Relaxed structures: Fe3Co3Ni2

In Fe3Co3Ni2, a fraction x of the Ni atoms was replaced by Pt. Every composition used one cell of 8 atoms with 2 of these sites, and the atoms and the lattice relaxed.

Fe3Co3Ni2 (Fmmm), spin-polarized, relaxed in N12 (VASP):
{"group": "Fmmm", "cell": {"a": 6.917, "b": 7.03, "c": 7.054}, "sites": [["Co", "4b", 0, 0, 0.5], ["Co", "8e", 0.25, 0.25, 0], ["Fe", "4a", 0, 0, 0], ["Fe", "8c", 0, 0.25, 0.25], ["Ni", "8d", 0.25, 0, 0.25]]}

Fe3Co3NiPt (C2/m), spin-polarized, relaxed in N12 (VASP):
{"group": "C2/m", "cell": {"a": 7.116, "b": 7.179, "c": 5.049, "beta": 134.71}, "sites": [["Co", "2b", 0, 0.5, 0], ["Co", "4e", 0.25, 0.25, 0], ["Fe", "2a", 0, 0, 0], ["Fe", "4f", 0.25, 0.25, 0.5], ["Ni", "2c", 0, 0, 0.5], ["Pt", "2d", 0, 0.5, 0.5]]}

Fe3Co3NiPt (C2/m), spin-polarized, relaxed in HSE06 (our DFT code) (doubtful: it relaxed to a cell whose proportions differ from the given one's by over 8%):
{"group": "C2/m", "cell": {"a": 7.45, "b": 6.913, "c": 5.399, "beta": 133.19}, "sites": [["Co", "2b", 0, 0.5, 0], ["Co", "4e", 0.25, 0.25, 0], ["Fe", "2a", 0, 0, 0], ["Fe", "4f", 0.25, 0.25, 0.5], ["Ni", "2c", 0, 0, 0.5], ["Pt", "2d", 0, 0.5, 0.5]]}

Fe3Co3Pt2 (Fmmm), spin-polarized, relaxed in N12 (VASP):
{"group": "Fmmm", "cell": {"a": 7.26, "b": 7.283, "c": 7.299}, "sites": [["Co", "4b", 0, 0, 0.5], ["Co", "8d", 0.25, 0, 0.25], ["Fe", "4a", 0, 0, 0], ["Fe", "8c", 0, 0.25, 0.25], ["Pt", "8e", 0.25, 0.25, 0]]}

Fe3Co3Pt2 (Fmmm), spin-polarized, relaxed in HSE06 (our DFT code) (doubtful: it relaxed to a cell whose proportions differ from the given one's by over 8%):
{"group": "Fmmm", "cell": {"a": 7.118, "b": 7.551, "c": 7.925}, "sites": [["Co", "4b", 0, 0, 0.5], ["Co", "8e", 0.25, 0.25, 0], ["Fe", "4a", 0, 0, 0], ["Fe", "8d", 0.25, 0, 0.25], ["Pt", "8c", 0, 0.25, 0.25]]}
